Relaxed structures: SnPtS2Se2

In SnPtS2Se2, every Pt atom was replaced by V, Ge or Hf. Each began in the structure of SnPtS2Se2, and the atoms and the lattice relaxed within its symmetry.

SnVS2Se2 (P-3m1), spin-polarized, relaxed in PBE+D3(BJ) (VASP):
{"group": "P-3m1", "cell": {"a": 3.535, "c": 11.639}, "sites": [["S", "2d", "1/3", "2/3", 0.8688], ["Se", "2d", "1/3", "2/3", 0.3727], ["Sn", "1a", 0, 0, 0], ["V", "1b", 0, 0, 0.5]]}

SnHfS2Se2 (P-3m1), held on the lattice of SnPtS2Se2, relaxed in PBE+D3(BJ) (VASP):
{"group": "P-3m1", "cell": {"a": 3.726, "c": 10.63}, "sites": [["Hf", "1b", 0, 0, 0.5], ["S", "2d", "1/3", "2/3", 0.8668], ["Se", "2d", "1/3", "2/3", 0.3547], ["Sn", "1a", 0, 0, 0]]}
